Relaxed structures: SnGeSi4N8

One point defect at a time was put into SnGeSi4N8: Si vacancy (site 1 of 4); Sn-on-Si antisite (site 3 of 4). The perfect cell has 28 atoms. Its lattice was held, and the atoms relaxed.

A neutral Si vacancy (site 1 of 4) in SnGeSi4N8 (Pm), 28-atom cell, spin-polarized, relaxed in PBE (Quantum ESPRESSO):
27
Lattice="0 -6.0774 0 8.0165 0 0.044 -3.9699 3.0387 6.8175" pbc="T T T"
N 5.508 -3.039 0.244
N 5.462 0 0.217
Si 5.438 -4.547 1.172
Si 5.438 -1.53 1.172
Ge 2.325 -4.563 1.498
Ge 2.325 -1.515 1.498
N 1.338 -3.039 1.91
N 1.32 0 1.939
N -1.117 -4.557 2.19
N 4.053 -4.547 2.231
N -1.117 -1.521 2.19
N 4.053 -1.53 2.231
Si -0.254 -3.039 2.664
Si -0.278 0 2.654
Sn 4.295 -1.452 4.254
Sn 4.295 1.452 4.254
N -0.001 -3.039 4.41
N -0.018 0 4.389
N 2.298 -1.506 4.838
N 2.298 1.506 4.838
N -2.823 -3.039 4.963
Si 1.558 -3.039 5.248
N -2.703 0 5.204
Si 1.495 0 5.305
Si -1.261 -3.039 5.616
N -1.012 -1.626 6.59
N -1.012 1.626 6.59

A neutral Sn-on-Si antisite (site 3 of 4) in SnGeSi4N8 (Pm), 28-atom cell, relaxed in PBE (Quantum ESPRESSO):
28
Lattice="0 -6.0774 0 8.0165 0 0.044 -3.9699 3.0387 6.8175" pbc="T T T"
N 5.576 0 0.195
N 5.578 -3.039 0.361
Si 5.512 -4.569 1.174
Si 5.512 -1.509 1.174
Ge 2.318 -4.562 1.604
Ge 2.318 -1.516 1.604
N 1.318 -3.039 1.966
N 1.336 0 2.095
N -1.107 -4.555 2.238
N 4.086 -4.603 2.168
N -1.107 -1.522 2.238
N 4.086 -1.475 2.168
Si -0.324 0 2.713
Si -0.257 -3.039 2.766
Sn 4.377 -1.52 4.144
Sn 4.377 1.52 4.144
N -0.319 0 4.433
N 0.049 -3.039 4.517
N 2.438 -1.68 4.618
N 2.438 1.68 4.618
N -2.63 -3.039 4.783
Si 1.649 -3.039 5.225
Sn 1.551 0 5.167
N 4.966 0 5.263
Si -1.217 -3.039 5.696
Si -1.428 0 5.739
N -1.23 -1.526 6.604
N -1.23 1.526 6.604
